Orthorhombic Fe3NiP2 from first principles

The starting structure is Materials Project mp-1224799.

VASP relaxed the atoms and the lattice in PBE, with PBE PAW potentials (P, Fe_pv, Ni_pv), a 520 eV cutoff, Gaussian smearing of 0.1 eV and 8×4×5 k-points along the computed cell's own vectors. The spins are collinear and spin–orbit coupling is left out, so no moment has an orbital part. An atom's moment is the part within a sphere round it, so the atoms' moments needn't add up to the cell's. In a test, such moments on V to Ni lay typically 0.2 to 0.4 μB from measured ordered moments. In a test, a search of spin orders like the one below ended with antiparallel spins for three in four known antiferromagnets, and with parallel ones for seven in eight ferromagnets.

Computing times, on virtual CPUs of a shared Intel Xeon server
Method | k-points | Work | Runs | Total CPU time
PBE (VASP) | 8×4×5 | 1 cell of 12 atoms, relaxed | 7 | 8.7 h
A total includes any relaxation, mostly from another method's geometry, and further runs for band edges, spin states, other properties or references, whose cells and meshes can differ.

The PBE formation energy is against the pure elements, each relaxed by the same method, and has no fitted corrections. In a test on known compounds, such values lay typically 0.05 eV per atom from measured enthalpies, and over 0.18 in one case of ten. It doesn't show whether the crystal is stable against other compounds.

The crystal is orthorhombic, Pmc21 (No. 26), with a = 3.544 Å, b = 6.514 Å, c = 5.733 Å. These and the sites are of the conventional cell, and the computed one has 12 atoms.

Element | Site | Position | Spin moment in PBE (μB)
P | 2b | 1/2, 0.6306, 0.2664 | −0.03
P | 2a | 0, 0.1327, 0.2356 | −0.03
Fe | 2a | 0, 0.4132, 0.4736 | 2.03
Fe | 2b | 1/2, 0.3195, 0.1448 | 0.59
Fe | 2a | 0, 0.1820, 0.8529 | 0.68
Ni | 2b | 1/2, 0.0854, 0.5267 | 0.23

Property | Method and value
Net spin moment of the 12-atom cell | PBE gives 6.74 μB
Formation energy | PBE gives −0.486 eV/atom
Volume | PBE gives 11.03 Å³ per atom

In PBE the state given has parallel spins, and no gap or one of under 0.1 eV. Its spins started with sizes of 3 μB on Fe and 1.5 μB on Ni. The crystal was first relaxed from a start with parallel spins, and two other patterns of signs were then tried at that geometry. The first state is the one given. The nearest other had antiparallel spins that cancel, and lay 4 meV per atom of Fe above it. So small a difference leaves the true order open. The relaxation kept the symmetry of the atoms and their starting spins. Any distortions of under 0.02 Å were then averaged out.